Crystal record: CdZnPt2F12 (P-1)

The starting structure is that of ZnPtF6 (R-3), with half of the Zn replaced by Cd in one ordered arrangement.

Method
The geometry is from PBE (Quantum ESPRESSO, 45 Ry cutoff) under symmetry constraints. Single-point runs followed with the hybrid HSE06@PBE (GPAW). Values from the machine-learned potential SevenNet-0+D3(BJ) follow a separate relaxation.

Computing times, on virtual CPUs of a shared server
Method | k-points | One run
PBE (Quantum ESPRESSO) | 6×6×3 | not given
GLLB-SC (GPAW) | 6×6×3 | 2.5 min on 8 CPUs
HSE06@PBE (GPAW) | 3×3×2 | 5.7 min on 4 CPUs
SevenNet-0+D3(BJ) | n/a | under 1 s on 1 CPU
One run is the wall time to compute the 16-atom cell from scratch, at fixed geometry with those k-points, plus any analysis of its bands, orbitals and charges, which differs between methods.

The HSE06@PBE k-mesh misses a band edge, which was reached by a step of 0.18 eV along the PBE bands. Spin-orbit coupling is left out of the properties listed below, though the crystal holds Pt.

Structure
The crystal is triclinic (P-1). Its primitive cell in fractional coordinates:
a, b, c = 5.201, 5.596, 9.2 Å; α, β, γ = 104.91°, 90.58°, 117.67°
F 0.2642 0.7615 0.3789
F 0.7994 0.7488 0.5513
F 0.678 0.2514 0.3114
F 0.2006 0.2512 0.4487
F 0.7358 0.2385 0.6211
F 0.322 0.7486 0.6886
F 0.7794 0.7536 0.8524
F 0.2852 0.773 0.0768
F 0.1797 0.2308 0.7838
F 0.7148 0.227 0.9232
F 0.2206 0.2464 0.1476
F 0.8203 0.7692 0.2162
Zn 0 0.5 0.5
Cd 0.5 0.5 0
Pt 0.7532 0.9905 0.735
Pt 0.2468 0.0095 0.265

Properties
Property | Method and value
Band gap (eV) | PBE gives 1.99, HSE06@PBE gives 4.07
Formation energy (eV/atom) | PBE gives −1.698, SevenNet-0+D3(BJ) gives −1.629
Volume per atom (Å³) | PBE gives 14.16, SevenNet-0+D3(BJ) gives 13.33
Bulk modulus (GPa) | SevenNet-0+D3(BJ) gives 36

In PBE the gap is direct; the valence edge is mainly F p and Pt d; the conduction edge is mainly Pt d and F p.

Stability
At 0 K, SevenNet-0+D3(BJ) finds no imaginary vibration in a supercell of 64 atoms.